Relaxed structures: In2AlAs2Sb

Films of In2AlAs2Sb with (100) faces were cut to different thicknesses. Each has the bulk's composition, and bare surfaces. Indices refer to the conventional cell of the ordered crystal (Imm2). On the tetragonal axes of the simpler crystal in which Al and In aren't told apart, (100) is of the type {100}. The in-plane lattice was held at the bulk's, and all atoms relaxed.

The (100) surface of In2AlAs2Sb (Imm2), 4.3 Å film, relaxed in r2SCAN (VASP):
12
Lattice="18.3671 0 0 0 4.3436 0 0 0 15.1289" pbc="T T F"
Sb 8.644 2.172 6.056
As 15.297 2.172 6.08
As 2.898 2.172 6.567
In 14.158 0 7.022
Al 7.734 0 7.291
In 1.778 0 7.532
In 10.961 2.172 7.596
Al 16.918 2.172 7.837
In 4.974 2.172 8.106
As 12.082 0 8.561
As 6.114 0 9.049
Sb 17.828 0 9.073

The (100) surface of In2AlAs2Sb (Imm2), 4.3 Å film, relaxed in LDA (GPAW):
12
Lattice="18.0517 0 0 0 4.2809 0 0 0 15.1289" pbc="T T F"
Sb 8.485 2.14 6.075
As 15.027 2.14 6.053
As 2.848 2.14 6.591
In 13.922 0 7.015
Al 7.611 0 7.319
In 1.749 0 7.556
In 10.775 2.14 7.573
Al 16.637 2.14 7.81
In 4.896 2.14 8.114
As 11.874 0 8.538
As 6.001 0 9.076
Sb 17.511 0 9.053

The (100) surface of In2AlAs2Sb (Imm2), 6.4 Å film, relaxed in r2SCAN (VASP):
18
Lattice="18.3671 0 0 0 4.3436 0 0 0 17.2578" pbc="T T F"
Sb 9.026 2.172 6.086
As 3.237 2.172 6.219
As 15.376 2.172 6.37
In 1.878 0 6.809
Al 7.762 0 6.918
In 14.004 0 6.904
As 6.015 0 8.629
As 11.988 0 8.629
Sb 18.055 0 8.629
In 4.426 2.172 8.629
In 10.4 2.172 8.629
Al 16.443 2.172 8.629
Al 7.762 0 10.34
In 1.878 0 10.449
In 14.004 0 10.354
As 15.376 2.172 10.888
As 3.237 2.172 11.038
Sb 9.026 2.172 11.172

The (100) surface of In2AlAs2Sb (Imm2), 6.4 Å film, relaxed in LDA (GPAW):
18
Lattice="18.0517 0 0 0 4.2809 0 0 0 17.2578" pbc="T T F"
Sb 8.899 2.14 6.12
As 3.185 2.14 6.243
As 15.116 2.14 6.376
In 1.848 0 6.854
Al 7.639 0 6.943
In 13.767 0 6.939
As 5.884 0 8.629
As 11.77 0 8.629
Sb 17.739 0 8.629
In 4.323 2.14 8.629
In 10.21 2.14 8.629
Al 16.145 2.14 8.629
Al 7.639 0 10.315
In 13.767 0 10.319
In 1.848 0 10.404
As 15.116 2.14 10.882
As 3.185 2.14 11.015
Sb 8.899 2.14 11.138

The (100) surface of In2AlAs2Sb (Imm2), 8.5 Å film, relaxed in r2SCAN (VASP):
24
Lattice="18.3671 0 0 0 4.3436 0 0 0 19.3867" pbc="T T F"
As 3.444 2.172 6.242
Sb 8.86 2.172 6.158
As 15.315 2.172 6.196
In 2.088 0 6.846
In 14.045 0 6.935
Al 7.737 0 7.191
Al 16.588 2.172 8.297
Sb 18.156 0 8.445
In 10.496 2.172 8.492
As 12.045 0 8.616
In 4.535 2.172 8.659
As 6.077 0 8.964
As 15.261 2.172 10.422
In 13.719 0 10.728
As 2.862 2.172 10.771
In 1.312 0 10.894
Sb 8.972 2.172 10.942
Al 7.405 0 11.09
Al 16.92 2.172 12.195
In 4.861 2.172 12.452
In 11.272 2.172 12.541
As 12.628 0 13.144
As 6.132 0 13.19
Sb 18.044 0 13.229

The (100) surface of In2AlAs2Sb (Imm2), 8.5 Å film, relaxed in LDA (GPAW):
24
Lattice="18.0517 0 0 0 4.2809 0 0 0 19.3867" pbc="T T F"
Sb 8.733 2.14 6.195
As 15.036 2.14 6.213
As 3.4 2.14 6.292
In 2.068 0 6.915
In 13.796 0 6.983
Al 7.622 0 7.224
Al 16.299 2.14 8.3
Sb 17.845 0 8.464
In 10.3 2.14 8.514
As 11.821 0 8.633
In 4.452 2.14 8.687
As 5.964 0 8.983
As 14.989 2.14 10.404
In 13.478 0 10.7
As 2.795 2.14 10.754
In 1.275 0 10.872
Sb 8.819 2.14 10.923
Al 7.273 0 11.087
Al 16.648 2.14 12.162
In 4.77 2.14 12.404
In 11.094 2.14 12.472
As 12.426 0 13.095
As 6.01 0 13.173
Sb 17.759 0 13.191
